Orthorhombic BaSrAg2Ge6 from first principles

BaSrAg2Ge6 was modelled from SrPtGe3 (I4mm) by replacing Pt by Ag, then replacing 50% of the Sr by Ba in an ordered pattern.

Our DFT code relaxed the cell in r2SCAN, with our DFT code's soft PAW datasets, plane waves to 500 eV, Gaussian smearing of 0.1 eV. A copy was also relaxed with the hybrid HSE06 (our DFT code) and PBEsol (our DFT code).

Computing times, on virtual CPUs of a shared AMD EPYC server
Method | k-points | One run
r2SCAN (our DFT code) | 6×6×5 | 2.3 min on 1 CPU
PBEsol (our DFT code) | 6×6×5 | 80 s on 1 CPU
r2SCAN+SOC (our DFT code) | 6×6×5 | 2.8 min on 2 CPUs
HSE06 (our DFT code) | 6×6×5 | 96 s on 8 CPUs
One run is the wall time to compute the 10-atom cell from scratch, at fixed geometry with those k-points, plus any analysis of its bands, orbitals and charges, which differs between methods.

HSE06 tends to make a metal's bands too wide and its moments too large, so a GGA is often nearer to measurement. The density of states is a broadened average over interpolated bands, and can be 20% or more from the value at the Fermi level itself.

The crystal is orthorhombic (Amm2). Its primitive cell in JSON:
{"lattice_angstrom": [[-2.3229, -2.3229, 5.2468], [2.3229, 2.3229, 5.2468], [-4.6132, 4.6132, 0.0]], "species": ["Ge", "Ge", "Ge", "Ge", "Ge", "Ge", "Ba", "Sr", "Ag", "Ag"], "fractional": [[0.1088, 0.1088, 0.5], [0.6109, 0.6109, 0.0], [0.488, 0.9905, 0.747], [0.9905, 0.488, 0.253], [0.9905, 0.488, 0.747], [0.488, 0.9905, 0.253], [0.9935, 0.9935, 0.0], [0.4942, 0.4942, 0.5], [0.3606, 0.3606, 0.0], [0.8599, 0.8599, 0.5]]}

Formation energy (eV/atom): r2SCAN gives −0.310, HSE06 gives −0.287, PBEsol gives −0.373
Volume per atom (Å³): r2SCAN gives 22.49, HSE06 gives 22.56, PBEsol gives 21.83
Bulk modulus (GPa): HSE06 gives 61, PBEsol gives 66
Density of states within 0.4 eV of E_F (states/eV per atom): r2SCAN gives 0.27, HSE06 gives 0.23, PBEsol gives 0.28

It has no band gap in r2SCAN, and the states at the Fermi level are mainly Ge p. It has none in HSE06 either. r2SCAN-L in the program VASP has no result, as it failed a test of convergence. TM in the program VASP has no result, as its relaxation didn't settle in 14 steps.

At 0 K, r2SCAN finds no imaginary vibration at the zone centre.